Relaxed structures: Zr3Al

The outermost plane of Al on both faces of a (111) film of Zr3Al was replaced by Mg, Cd or Tl. The film has 12 atoms in its cell. They relaxed, at the in-plane lattice that an earlier step gave it.

A (111) film of Zr3Al, about 8 Å thick, relaxed in PBE (GPAW):
12
Lattice="6.196 0 0 -3.098 5.3659 0 0 0 18.0588" pbc="T T F"
Al 3.098 1.789 6.523
Zr 0 1.848 6.593
Zr -1.498 4.442 6.593
Zr 1.498 4.442 6.593
Zr 1.549 0.894 9.029
Zr 4.647 0.894 9.029
Al 0 3.577 9.029
Zr 3.098 3.577 9.029
Al 0 0 11.536
Zr -1.498 2.713 11.466
Zr 1.498 2.713 11.466
Zr 0 5.307 11.466

A (111) film of Zr3Al, about 8 Å thick, with Mg for the outermost Al, relaxed in PBE (GPAW):
12
Lattice="6.196 0 0 -3.098 5.3659 0 0 0 18.015" pbc="T T F"
Mg 3.098 1.789 6.247
Zr 0 1.866 6.599
Zr -1.482 4.433 6.599
Zr 1.482 4.433 6.599
Zr 1.549 0.894 9.008
Zr 4.647 0.894 9.008
Al 0 3.577 9.008
Zr 3.098 3.577 9.008
Zr -1.482 2.722 11.416
Zr 1.482 2.722 11.416
Zr 0 5.288 11.416
Mg 0 0 11.768

A (111) film of Zr3Al, about 8 Å thick, with Cd for the outermost Al, relaxed in PBE (GPAW):
12
Lattice="6.196 0 0 -3.098 5.3659 0 0 0 18.015" pbc="T T F"
Cd 3.098 1.789 6.347
Zr 0 1.86 6.569
Zr -1.487 4.436 6.569
Zr 1.487 4.436 6.569
Zr 1.549 0.894 9.008
Zr 4.647 0.894 9.008
Al 0 3.577 9.008
Zr 3.098 3.577 9.008
Zr -1.487 2.719 11.446
Zr 1.487 2.719 11.446
Zr 0 5.295 11.446
Cd 0 0 11.668

A (111) film of Zr3Al, about 8 Å thick, with Tl for the outermost Al, relaxed in PBE (GPAW):
12
Lattice="6.196 0 0 -3.098 5.3659 0 0 0 18.015" pbc="T T F"
Tl 3.098 1.789 6.131
Zr 0 1.861 6.594
Zr -1.487 4.436 6.594
Zr 1.487 4.436 6.594
Zr 1.549 0.894 9.008
Zr 4.647 0.894 9.008
Al 0 3.577 9.008
Zr 3.098 3.577 9.008
Zr -1.487 2.719 11.421
Zr 1.487 2.719 11.421
Zr 0 5.294 11.421
Tl 0 0 11.884
